Orthorhombic CuPb3O4 from first principles

CuPb3O4 was built from SnO (P4/nmm) by replacing 25% of the Sn by Cu in an ordered pattern, then replacing Sn by Pb.

Method
rev-vdW-DF2: plane-wave DFT (VASP), gave the structure
r2SCAN+rVV10: meta-GGA DFT (VASP), at the rev-vdW-DF2 geometry

Computing times, on virtual CPUs of a shared server
Method | k-points | One run
rev-vdW-DF2 (VASP) | 5×5×4 | 4.2 min on 16 CPUs
r2SCAN+rVV10 (VASP) | 5×5×4 | 32 min on 16 CPUs
One run is the wall time to compute the 16-atom cell from scratch, at fixed geometry with those k-points, plus any analysis of its bands, orbitals and charges, which differs between methods.

To within 0.02 Å, the relaxed crystal has the higher symmetry I4mm. In a test of crystals so near a higher symmetry, about one in twenty had stopped over 1 meV per atom short of its minimum. Spin-orbit coupling is left out of the properties listed below, though the crystal holds Pb. Bulk CuPb3O4 was computed with one antiparallel order, which can lower its symmetry. At its relaxed geometry under rev-vdW-DF2, the parallel order ends about 45 meV per magnetic atom higher, and no other order was tried.

Structure
Orthorhombic, Fmm2 (No. 42), with a = 7.924 Å, b = 7.933 Å, c = 9.769 Å
O 8d (0.244, 0, 0.263), 8c (0, 0.243, 0.263)
Cu 4a (0, 0, 0.291)
Pb 4a (0, 0, 0.886), 8b (1/4, 1/4, 0.136)

Cu has 4 O at 1.95 Å; Pb has 4 O at 2.34 to 2.36 Å.

Properties
Band gap (eV): rev-vdW-DF2 gives 0.45, r2SCAN+rVV10 gives 1.29
Formation energy (eV/atom): rev-vdW-DF2 gives −1.058
Volume per atom (Å³): rev-vdW-DF2 gives 19.19
Harmonic-mean hole mass (m_e): rev-vdW-DF2 gives 2.79, r2SCAN+rVV10 gives 3.43

In rev-vdW-DF2 the gap is indirect; the valence edge is mainly O p and Cu d; the conduction edge is mainly Cu d and O p.